Relaxed structures: TaCuAl

In TaCuAl, every Ta atom was replaced by V or Mo. Each began in the structure of TaCuAl, and the atoms and the lattice relaxed within its symmetry.

TaCuAl (I4mm), relaxed in r2SCAN (our DFT code):
{"group": "I4mm", "cell": {"a": 2.872, "c": 10.618}, "sites": [["Al", "2a", 0, 0, 0.3144], ["Cu", "2a", 0, 0, 0.6747], ["Ta", "2a", 0, 0, 0.0002]]}

TaCuAl (I4mm), relaxed in PBEsol (our DFT code):
{"group": "I4mm", "cell": {"a": 2.861, "c": 10.596}, "sites": [["Al", "2a", 0, 0, 0.315], ["Cu", "2a", 0, 0, 0.6738], ["Ta", "2a", 0, 0, 0.0005]]}

TaCuAl (I4mm), relaxed in WC (Quantum ESPRESSO):
{"group": "I4mm", "cell": {"a": 2.862, "c": 10.593}, "sites": [["Al", "2a", 0, 0, 0.3149], ["Cu", "2a", 0, 0, 0.6739], ["Ta", "2a", 0, 0, 0.0005]]}

TaCuAl (I4mm), relaxed in MS1 (VASP):
{"group": "I4mm", "cell": {"a": 2.865, "c": 10.576}, "sites": [["Al", "2a", 0, 0, 0.3144], ["Cu", "2a", 0, 0, 0.6742], ["Ta", "2a", 0, 0, 0.0008]]}

TaCuAl (I4mm), relaxed in LDA (SIESTA):
{"group": "I4mm", "cell": {"a": 2.831, "c": 10.503}, "sites": [["Al", "2a", 0, 0, 0.3151], ["Cu", "2a", 0, 0, 0.6735], ["Ta", "2a", 0, 0, 0.0007]]}

VCuAl (I4mm), relaxed in WC (Quantum ESPRESSO):
{"group": "I4mm", "cell": {"a": 2.689, "c": 10.719}, "sites": [["Al", "2a", 0, 0, 0.3244], ["Cu", "2a", 0, 0, 0.6651], ["V", "2a", 0, 0, 0.9998]]}

VCuAl (I4mm), relaxed in MS1 (VASP):
{"group": "I4mm", "cell": {"a": 2.723, "c": 10.577}, "sites": [["Al", "2a", 0, 0, 0.3225], ["Cu", "2a", 0, 0, 0.6659], ["V", "2a", 0, 0, 0.0009]]}

VCuAl (I4mm), relaxed in LDA (SIESTA):
{"group": "I4mm", "cell": {"a": 2.668, "c": 10.577}, "sites": [["Al", "2a", 0, 0, 0.3241], ["Cu", "2a", 0, 0, 0.6652], ["V", "2a", 0, 0, 0]]}

MoCuAl (I4mm), relaxed in PBEsol (our DFT code):
{"group": "I4mm", "cell": {"a": 2.669, "c": 11.535}, "sites": [["Al", "2a", 0, 0, 0.3222], ["Cu", "2a", 0, 0, 0.6687], ["Mo", "2a", 0, 0, 0.9985]]}

MoCuAl (I4mm), relaxed in WC (Quantum ESPRESSO):
{"group": "I4mm", "cell": {"a": 2.671, "c": 11.53}, "sites": [["Al", "2a", 0, 0, 0.322], ["Cu", "2a", 0, 0, 0.6688], ["Mo", "2a", 0, 0, 0.9984]]}

MoCuAl (I4mm), relaxed in MS1 (VASP):
{"group": "I4mm", "cell": {"a": 2.695, "c": 11.393}, "sites": [["Al", "2a", 0, 0, 0.3209], ["Cu", "2a", 0, 0, 0.6694], ["Mo", "2a", 0, 0, 0.999]]}

MoCuAl (I4mm), relaxed in LDA (SIESTA):
{"group": "I4mm", "cell": {"a": 2.655, "c": 11.385}, "sites": [["Al", "2a", 0, 0, 0.3216], ["Cu", "2a", 0, 0, 0.6688], ["Mo", "2a", 0, 0, 0.999]]}

VCuAl (I4mm), held on the lattice of TaCuAl, relaxed in r2SCAN (our DFT code):
{"group": "I4mm", "cell": {"a": 2.872, "c": 10.623}, "sites": [["Al", "2a", 0, 0, 0.3224], ["Cu", "2a", 0, 0, 0.6663], ["V", "2a", 0, 0, 0.0007]]}

VCuAl (I4mm), held on the lattice of TaCuAl, relaxed in PBEsol (our DFT code):
{"group": "I4mm", "cell": {"a": 2.861, "c": 10.596}, "sites": [["Al", "2a", 0, 0, 0.3236], ["Cu", "2a", 0, 0, 0.6646], ["V", "2a", 0, 0, 0.0011]]}

VCuAl (I4mm), held on the lattice of TaCuAl, relaxed in WC (Quantum ESPRESSO):
{"group": "I4mm", "cell": {"a": 2.862, "c": 10.596}, "sites": [["Al", "2a", 0, 0, 0.3237], ["Cu", "2a", 0, 0, 0.6645], ["V", "2a", 0, 0, 0.0012]]}

VCuAl (I4mm), held on the lattice of TaCuAl, relaxed in MS1 (VASP):
{"group": "I4mm", "cell": {"a": 2.865, "c": 10.574}, "sites": [["Al", "2a", 0, 0, 0.3212], ["Cu", "2a", 0, 0, 0.6661], ["V", "2a", 0, 0, 0.002]]}

VCuAl (I4mm), held on the lattice of TaCuAl, relaxed in LDA (SIESTA):
{"group": "I4mm", "cell": {"a": 2.831, "c": 10.508}, "sites": [["Al", "2a", 0, 0, 0.3233], ["Cu", "2a", 0, 0, 0.6647], ["V", "2a", 0, 0, 0.0013]]}
